Computed properties of DyCoAl2 (Cmcm)

DyCoAl2 was derived from DyNiAl2 (Cmcm) by replacing Ni by Co.

We optimised the atoms and lattice with plane-wave PBEsol in our DFT code, keeping the symmetry. We then ran r2SCAN (VASP) on the result. For comparison we relaxed it with the machine-learned potential MACE-MPA-0.

Computing times, on virtual CPUs of a shared AMD EPYC server
Method | k-points | One run
PBEsol (our DFT code) | 10×10×5 | 2.3 min on 2 CPUs
r2SCAN (VASP) | 10×10×5 | not given
MACE-MPA-0 | n/a | under 1 s on 1 CPU
One run is the wall time to compute the 8-atom cell from scratch, at fixed geometry with those k-points, plus any analysis of its bands, orbitals and charges, which differs between methods.

PBEsol: Without U the 4f levels lie too near the Fermi level. r2SCAN: Without U the 4f levels lie too near the Fermi level. The density of states is a broadened average over interpolated bands, and can be 20% or more from the value at the Fermi level itself. Bulk DyCoAl2 was computed with parallel spins. At its relaxed geometry under PBEsol, the lower of two antiparallel starts ends within 15 meV per magnetic atom, so the true order is left open.

Orthorhombic, Cmcm (No. 63), with a = 4.032 Å, b = 9.514 Å, c = 7.046 Å
Al 8f (0, 0.658, 0.056)
Co 4c (0, 0.216, 1/4)
Dy 4c (0, 0.060, 3/4)

Property | Method and value
Formation energy (eV/atom) | PBEsol gives −0.533, MACE-MPA-0 gives −0.552
Spin moment per atom (μB) | PBEsol gives 1.23, r2SCAN gives 1.29
Volume per atom (Å³) | PBEsol gives 16.89, MACE-MPA-0 gives 17.54
Bulk modulus (GPa) | MACE-MPA-0 gives 82
Density of states at E_F (states/eV per atom) | PBEsol gives 2.22, r2SCAN gives 0.94

It has no band gap in PBEsol, and the states at the Fermi level are mainly Dy f. The hybrid HSE06 in our DFT code has no result, as its electronic state failed the program's own checks.

At 0 K, MACE-MPA-0 finds no imaginary vibration in a supercell of 64 atoms.